Computed properties of In4GaBP6 (Cm)

In4GaBP6 was modelled from In4GaBAs6 (Cm; itself made from In2GaAs3 by substitution) by replacing As by P.

We optimised the atoms and lattice with plane-wave r2SCAN in VASP, keeping the symmetry. For comparison we relaxed it with PBEsol (VASP) and the machine-learned potential PET-OMAD-S.

Computing times, on virtual CPUs of a shared server
Method | k-points | One run
r2SCAN (VASP) | 6×3×6 | 3.2 min on 8 CPUs
PBEsol (VASP) | 6×3×6 | 4.5 min on 2 CPUs
rSCAN (VASP) | 6×3×6 | 6 min on 4 CPUs
PET-OMAD-S | n/a | under 1 s on 1 CPU
One run is the wall time to compute the 12-atom cell from scratch, at fixed geometry with those k-points, plus any analysis of its bands, orbitals and charges, which differs between methods.

A machine-learned potential finds that this structure, once disturbed, distorts and gains at least 9 meV per atom. The formation energy's elemental references include orthorhombic P.

The crystal is monoclinic (Cm). Its primitive cell in POSCAR format:
In4GaBP6
1.0
0 3.9407 0
-1.8128 0 7.6531
8.7911 -1.9703 0.0512
B Ga P In
1 1 6 4
Direct
0.9956 0.9996 0.9912
0.0014 0.4987 0.0028
0.2445 0.8759 0.489
0.9335 0.746 0.867
0.5757 0.5334 0.1513
0.2562 0.3754 0.5124
0.9335 0.1875 0.8669
0.559 0.0329 0.118
0.6552 0.8389 0.3104
0.3402 0.6827 0.6805
0.663 0.3194 0.3259
0.3422 0.1595 0.6845

Property | r2SCAN | PBEsol | PET-OMAD-S
Band gap (eV) | 0.73 | 0.41 | n/a
Formation energy (eV/atom) | −0.223 | −0.099 | −0.107
Volume per atom (Å³) | 22.12 | 21.81 | 21.79
Bulk modulus (GPa) | n/a | n/a | 74
Harmonic-mean electron mass (m_e) | 0.177 | 0.136 | n/a
Harmonic-mean hole mass (m_e) | 0.17 | 0.13 | n/a

In r2SCAN the gap is direct; the valence edge is mainly P p; the conduction edge is mainly P s and B s. The tight-binding model GFN1-xTB has no result, as it failed a test of convergence.

At 0 K, PET-OMAD-S finds no imaginary vibration in a supercell of 24 atoms.